Relaxed structures: WCo3

In WCo3, one W atom in 6 was replaced by Ge, As or Sr. All runs used one cell of 24 atoms, in which the atoms and the lattice relaxed.

Ge substituting for W in WCo3 (P63/mmc), 1 in 6, spin-polarized, relaxed in PBEsol:
{"group": "R32", "cell": {"a": 8.715, "c": 12.12}, "sites": [["Co", "9d", 0, 0.8272, 0], ["Co", "9e", 0, 0.5064, 0.5], ["Co", "18f", 0.0005, 0.8289, 0.3336], ["Co", "18f", 0.0008, 0.5052, 0.8336], ["Ge", "3b", 0, 0, 0.5], ["W", "6c", 0, 0, 0.1681], ["W", "9d", 0, 0.3315, 0]]}

As substituting for W in WCo3 (P63/mmc), 1 in 6, spin-polarized, relaxed in PBEsol:
{"group": "R32", "cell": {"a": 8.721, "c": 12.115}, "sites": [["As", "3b", 0, 0, 0.5], ["Co", "9d", 0, 0.8271, 0], ["Co", "9e", 0, 0.5062, 0.5], ["Co", "18f", 0.0006, 0.8298, 0.3343], ["Co", "18f", 0.0012, 0.505, 0.8338], ["W", "6c", 0, 0, 0.1677], ["W", "9d", 0, 0.3306, 0]]}

Sr substituting for W in WCo3 (P63/mmc), 1 in 6, spin-polarized, relaxed in PBEsol:
{"group": "R32", "cell": {"a": 8.829, "c": 12.28}, "sites": [["Co", "9d", 0, 0.8315, 0], ["Co", "9e", 0, 0.5044, 0.5], ["Co", "18f", 0.0027, 0.8208, 0.672], ["Co", "18f", 0.0114, 0.5112, 0.8321], ["Sr", "3b", 0, 0, 0.5], ["W", "6c", 0, 0, 0.1695], ["W", "9d", 0, 0.3357, 0]]}
